Relaxed structures: Y4InSnC2

Films of Y4InSnC2 with (11-20) faces were cut to different thicknesses. Each has the bulk's composition, and bare surfaces. The in-plane lattice was held at the bulk's, and all atoms relaxed.

Y4InSnC2 (P-6m2), relaxed in PBEsol:
{"group": "P-6m2", "cell": {"a": 3.573, "c": 15.942}, "sites": [["C", "2i", "2/3", "1/3", 0.2536], ["In", "1a", 0, 0, 0], ["Sn", "1d", "1/3", "2/3", 0.5], ["Y", "2g", 0, 0, 0.3372], ["Y", "2h", "1/3", "2/3", 0.1692]]}

The (11-20) surface of Y4InSnC2 (P-6m2), 3.6 Å film, relaxed in r2SCAN:
16
Lattice="16.0133 0 0 0 6.2782 0 0 0 14.7866" pbc="T T F"
Y 2.701 0.473 6.453
Y 13.312 0.473 6.453
Y 5.396 3.668 6.504
Y 10.618 3.668 6.504
Sn 8.007 5.442 7.064
In 0 2.021 7.406
C 4.017 2.068 7.35
C 11.996 2.068 7.35
In 0 5.16 7.381
C 4.017 5.207 7.436
C 11.996 5.207 7.436
Sn 8.007 2.303 7.723
Y 5.396 0.529 8.283
Y 10.618 0.529 8.283
Y 2.701 3.612 8.334
Y 13.312 3.612 8.334

The (11-20) surface of Y4InSnC2 (P-6m2), 3.6 Å film, relaxed in PBEsol:
16
Lattice="15.9518 0 0 0 6.1871 0 0 0 14.7866" pbc="T T F"
Y 2.689 0.47 6.45
Y 13.263 0.47 6.45
Y 5.372 3.612 6.495
Y 10.58 3.612 6.495
Sn 7.976 5.349 7.09
In 0 2.001 7.401
C 4.002 2.04 7.356
C 11.95 2.04 7.356
In 0 5.094 7.386
C 4.002 5.134 7.43
C 11.95 5.134 7.43
Sn 7.976 2.255 7.696
Y 5.372 0.519 8.291
Y 10.58 0.519 8.291
Y 2.689 3.563 8.337
Y 13.263 3.563 8.337

The (11-20) surface of Y4InSnC2 (P-6m2), 5.4 Å film, relaxed in r2SCAN:
24
Lattice="16.0133 0 0 0 6.2782 0 0 0 16.5731" pbc="T T F"
Y 2.666 0.804 6.558
Y 13.347 0.804 6.558
Y 5.325 3.349 6.559
Y 10.689 3.349 6.559
C 4.017 5.243 6.727
C 11.996 5.243 6.727
Sn 8.007 1.568 6.777
In 0 2.711 6.811
Y 5.449 0.082 8.287
Y 10.564 0.082 8.287
C 4.037 2.109 8.287
C 11.976 2.109 8.287
Y 2.635 4.142 8.287
Y 13.378 4.142 8.287
Sn 8.007 4.166 8.287
In 0 6.086 8.287
Sn 8.007 1.568 9.796
In 0 2.711 9.763
C 4.017 5.243 9.847
C 11.996 5.243 9.847
Y 2.666 0.804 10.015
Y 13.347 0.804 10.015
Y 5.325 3.349 10.014
Y 10.689 3.349 10.014

The (11-20) surface of Y4InSnC2 (P-6m2), 5.4 Å film, relaxed in PBEsol:
24
Lattice="15.9518 0 0 0 6.1871 0 0 0 16.5731" pbc="T T F"
Y 2.671 0.823 6.575
Y 13.28 0.823 6.575
Y 5.312 3.282 6.579
Y 10.639 3.282 6.579
C 4.002 5.163 6.746
C 11.949 5.163 6.746
Sn 7.976 1.501 6.799
In 0 2.702 6.817
Y 5.426 0.066 8.287
Y 10.526 0.066 8.287
C 4.021 2.072 8.287
C 11.93 2.072 8.287
Y 2.626 4.087 8.287
Sn 7.976 4.131 8.287
Y 13.326 4.087 8.287
In 0 5.998 8.287
Sn 7.976 1.501 9.774
In 0 2.702 9.756
C 4.002 5.163 9.827
C 11.949 5.163 9.827
Y 2.671 0.823 9.998
Y 13.28 0.823 9.998
Y 5.312 3.282 9.994
Y 10.639 3.282 9.994

The (11-20) surface of Y4InSnC2 (P-6m2), 7.1 Å film, relaxed in r2SCAN:
32
Lattice="16.0133 0 0 0 6.2782 0 0 0 18.3597" pbc="T T F"
Y 2.776 0.817 6.48
Y 13.238 0.817 6.48
Y 5.314 3.398 6.533
Y 10.7 3.398 6.533
C 4.017 5.256 6.958
C 11.997 5.256 6.958
Sn 8.007 1.618 7.155
In 0 2.477 7.532
In 0 5.829 7.775
C 4.042 2.11 7.981
C 11.971 2.11 7.981
Sn 8.007 4.49 8.095
Y 5.444 0.14 8.33
Y 10.57 0.14 8.33
Y 2.656 4.092 8.412
Y 13.358 4.092 8.412
Y 2.656 0.952 9.948
Y 13.358 0.952 9.948
Y 5.444 3.279 10.03
Y 10.57 3.279 10.03
Sn 8.007 1.351 10.264
C 4.042 5.25 10.378
C 11.971 5.25 10.378
In 0 2.69 10.585
In 0 5.616 10.828
Sn 8.007 4.757 11.204
C 4.017 2.117 11.402
C 11.997 2.117 11.402
Y 5.314 0.259 11.827
Y 10.7 0.259 11.827
Y 2.776 3.956 11.879
Y 13.238 3.956 11.879

The (11-20) surface of Y4InSnC2 (P-6m2), 7.1 Å film, relaxed in PBEsol:
32
Lattice="15.9518 0 0 0 6.1871 0 0 0 18.3597" pbc="T T F"
Y 2.769 0.822 6.507
Y 13.183 0.822 6.507
Y 5.289 3.341 6.558
Y 10.663 3.341 6.558
C 3.997 5.18 6.992
C 11.954 5.18 6.992
Sn 7.976 1.584 7.205
In 0 2.43 7.586
In 0 5.712 7.751
C 4.022 2.081 8.005
C 11.929 2.081 8.005
Sn 7.976 4.466 8.082
Y 5.416 0.132 8.369
Y 10.536 0.132 8.369
Y 2.642 4.035 8.44
Y 13.309 4.035 8.44
Y 2.642 0.941 9.92
Y 13.309 0.941 9.92
Y 5.416 3.226 9.99
Y 10.536 3.226 9.99
Sn 7.976 1.373 10.277
C 4.022 5.174 10.355
C 11.929 5.174 10.355
In 0 2.618 10.609
In 0 5.523 10.774
Sn 7.976 4.677 11.155
C 3.997 2.087 11.368
C 11.954 2.087 11.368
Y 5.289 0.247 11.802
Y 10.663 0.247 11.802
Y 2.769 3.915 11.852
Y 13.183 3.915 11.852

The (11-20) surface of Y4InSnC2 (P-6m2), 8.9 Å film, relaxed in r2SCAN:
40
Lattice="16.0133 0 0 0 6.2782 0 0 0 20.1462" pbc="T T F"
Y 5.378 3.333 6.509
Y 10.635 3.333 6.509
Y 2.73 0.83 6.561
Y 13.284 0.83 6.561
C 4.073 5.252 6.735
C 11.94 5.252 6.735
Sn 8.007 1.552 6.754
In 0 2.568 7.239
C 4.062 2.102 8.124
C 11.952 2.102 8.124
Y 5.482 0.059 8.237
Y 10.532 0.059 8.237
Y 2.712 4.183 8.267
Y 13.301 4.183 8.267
Sn 8.007 4.117 8.374
In 0 6.076 8.403
Y 2.711 1.037 10.073
Y 13.302 1.037 10.073
Sn 8.007 1.309 10.073
In 0 3.166 10.073
Y 5.369 3.188 10.073
Y 10.645 3.188 10.073
C 4.063 5.256 10.073
C 11.95 5.256 10.073
In 0 6.076 11.743
Sn 8.007 4.117 11.773
Y 5.482 0.059 11.909
Y 10.532 0.059 11.909
Y 2.712 4.183 11.879
Y 13.301 4.183 11.879
C 4.062 2.102 12.022
C 11.952 2.102 12.022
In 0 2.568 12.907
Sn 8.007 1.552 13.392
C 4.073 5.252 13.411
C 11.94 5.252 13.411
Y 2.73 0.83 13.585
Y 13.284 0.83 13.585
Y 5.378 3.333 13.637
Y 10.635 3.333 13.637

The (11-20) surface of Y4InSnC2 (P-6m2), 8.9 Å film, relaxed in PBEsol:
40
Lattice="15.9518 0 0 0 6.1871 0 0 0 20.1462" pbc="T T F"
Y 2.726 0.833 6.585
Y 13.225 0.833 6.585
Y 5.351 3.273 6.556
Y 10.601 3.273 6.556
C 4.045 5.169 6.769
C 11.906 5.169 6.769
Sn 7.976 1.509 6.923
In 0 2.536 7.253
C 4.036 2.068 8.139
C 11.916 2.068 8.139
Y 5.433 0.046 8.283
Y 10.519 0.046 8.283
Y 2.695 4.124 8.304
Y 13.257 4.124 8.304
Sn 7.976 4.163 8.416
In 0 5.998 8.448
Y 2.702 1.046 10.073
Y 13.25 1.046 10.073
Sn 7.976 1.182 10.073
In 0 3.12 10.073
Y 5.366 3.114 10.073
Y 10.586 3.114 10.073
C 4.037 5.174 10.073
C 11.915 5.174 10.073
Sn 7.976 4.163 11.73
In 0 5.998 11.699
Y 2.695 4.124 11.842
Y 13.257 4.124 11.842
Y 5.433 0.046 11.864
Y 10.519 0.046 11.864
C 4.036 2.068 12.007
C 11.916 2.068 12.007
In 0 2.536 12.893
Sn 7.976 1.509 13.224
C 4.045 5.169 13.377
C 11.906 5.169 13.377
Y 2.726 0.833 13.561
Y 13.225 0.833 13.561
Y 5.351 3.273 13.59
Y 10.601 3.273 13.59
